Relaxed structures: ZrRu

In ZrRu, every Zr atom was replaced by Si, Sc or Hf. Each began in the structure of ZrRu, and the atoms and the lattice relaxed within its symmetry.

HfRu (Pm-3m), relaxed in r2SCAN (GPAW):
{"group": "Pm-3m", "cell": {"a": 3.235}, "sites": [["Hf", "1b", 0.5, 0.5, 0.5], ["Ru", "1a", 0, 0, 0]]}
